Crystal record: In2Te2BrI (Cm)

This crystal was modelled from Al2Te2BrI (Cm) by replacing Al by In.

How was it computed?
We optimised the atoms and lattice with plane-wave HSE06+D3 in VASP, keeping the symmetry. For comparison we relaxed it with r2SCAN+D3(BJ) (our DFT code) and the machine-learned potential PET-OMat-S+D3(BJ).

Computing times, on virtual CPUs of a shared AMD EPYC server
Method | k-points | One run
HSE06+D3 (VASP) | 3×2×3 | not given
r2SCAN+D3(BJ) (our DFT code) | 6×4×6 | 1.7 min on 1 CPU
r2SCAN (VASP) | 6×4×6 | not given
DD-r2SCANH (our DFT code) | 3×2×3 | 88 s on 1 CPU
PET-OMat-S+D3(BJ) | n/a | under 1 s on 1 CPU
One run is the wall time to compute the 6-atom cell from scratch, at fixed geometry with those k-points, plus any analysis of its bands, orbitals and charges, which differs between methods. One run of DD-r2SCANH (our DFT code) leaves out the run for its permittivity. Semilocal runs correct the energies, forces and stresses of HSE06+D3 (VASP) for a coarse k-mesh, and a single run's time leaves them out.

Spin-orbit coupling is left out of the properties listed below, though the crystal holds I and Te. The formation energy's elemental references include the Br2 molecule and the I2 molecule. HSE06+D3 (VASP): In tests on layered crystals, this functional mostly had a layer's own lattice within 1%, but put the layers 2 to 3% too far apart. The HSE06+D3 k-mesh is coarse, which can put its gap about 0.1 eV off.

Where are the atoms?
The crystal is monoclinic (Cm). Its primitive cell in POSCAR format:
In2Te2BrI
1.0
0 4.3901 0
-2.2757 0 7.1765
7.9818 -2.1951 -1.4923
In Br Te I
2 1 2 1
Direct
0.9991 0.9998 0.9981
0.3513 0.1234 0.7026
0.0608 0.7532 0.1216
0.5484 0.2683 0.0968
0.8015 0.8547 0.603
0.2899 0.3972 0.5798

What does the calculation predict?
Property | Method and value
Band gap (eV) | HSE06+D3 gives 2.04, r2SCAN+D3(BJ) gives 1.48
Formation energy (eV/atom) | r2SCAN+D3(BJ) gives −0.702, PET-OMat-S+D3(BJ) gives −0.576
Volume per atom (Å³) | HSE06+D3 gives 39.43, r2SCAN+D3(BJ) gives 37.86, PET-OMat-S+D3(BJ) gives 36.59
Bulk modulus (GPa) | PET-OMat-S+D3(BJ) gives 13

In HSE06+D3 the valence edge is mainly Te p; the conduction edge is mainly In s and Te p. rVV10 in our DFT code disagrees on the band gap, giving 0.89 eV. The hybrid DD-r2SCANH in our DFT code disagrees on the band gap, giving 2.59 eV.

What is known of its stability?
At 0 K, HSE06+D3 finds no imaginary vibration at the zone centre.